Monoclinic CoCu5Al4 from first principles

The starting structure is that of AlCu (C2/m), with 1/5 of the Al replaced by Co in one ordered arrangement.

Our DFT code relaxed the cell in r2SCAN, with our DFT code's soft PAW datasets, plane waves to 500 eV, Gaussian smearing of 0.1 eV. That geometry also served for the hybrid HSE06 (our DFT code). A copy was also relaxed with PBEsol (our DFT code) and the machine-learned potential PET-OMat-S.

Computing times, on virtual CPUs of a shared AMD EPYC server
Method | k-points | One run
r2SCAN (our DFT code) | 9×9×9 | 93 s on 12 CPUs
r2SCAN (VASP) | 9×9×9 | not given
PBEsol (our DFT code) | 9×9×9 | 79 s on 4 CPUs
r2SCAN (our DFT code, second run) | 9×9×9 | 1.7 min on 4 CPUs
HSE06 (our DFT code) | 9×9×9 | 3.5 min on 16 CPUs
PET-OMat-S | n/a | under 1 s on 1 CPU
PBEsol+DMFT (w2dynamics) | 10×10×10 | not given
One run is the wall time to compute the 10-atom cell from scratch, at fixed geometry with those k-points, plus any analysis of its bands, orbitals and charges, which differs between methods. DMFT's k-points and times are for primitive cells, which can have fewer atoms, and one run covers its bands and all the iterations of its loop.

r2SCAN tends to overstate a metal's moments. HSE06 tends to make a metal's bands too wide and its moments too large, so a GGA is often nearer to measurement. The density of states is a broadened average over interpolated bands, and can be 20% or more from the value at the Fermi level itself. The spins were started parallel, and another order may lie lower.

The crystal is monoclinic, C2/m (No. 12), with a = 11.873 Å, b = 4.030 Å, c = 6.808 Å, β = 124.7°. Its sites are Al 4i (0.1446, 0, 0.456), 4i (0.3858, 0, 0.022); Co 2d (0, 1/2, 1/2); Cu 2a (0, 0, 0), 4i (0.2551, 0, 0.241), 4i (0.1169, 0, 0.781).

At 0 K, PBEsol finds no imaginary vibration at the zone centre.

Property | Method and value
Formation energy (eV/atom) | r2SCAN gives −0.157, PBEsol gives −0.165, PET-OMat-S gives −0.152
Spin moment per atom (μB) | r2SCAN gives 0.16, HSE06 gives 0.19, PBEsol gives 0.06
Volume per atom (Å³) | r2SCAN gives 13.39, PBEsol gives 13.12, PET-OMat-S gives 13.54
Bulk modulus (GPa) | PBEsol gives 134, PET-OMat-S gives 120
Density of states at E_F (states/eV per atom) | r2SCAN gives 0.34, HSE06 gives 0.22, PBEsol gives 0.50
Shear modulus (GPa) | PBEsol gives 66, PET-OMat-S gives 54
Debye temperature from elasticity (K) | PBEsol gives 462, PET-OMat-S gives 419

It has no band gap in r2SCAN. It has none in HSE06 either. The force field EAM disagrees on the shear modulus, giving 16 GPa. Dynamical mean-field theory (PBEsol+DMFT in w2dynamics; U = 7.3 eV and J = 0.88 eV on Co d) describes the paramagnet at 600 K. Such results depend on U and J. The paramagnet is a Fermi liquid. It has a mass enhancement of 1.7 and unscreened d moments of up to 0.7 μB.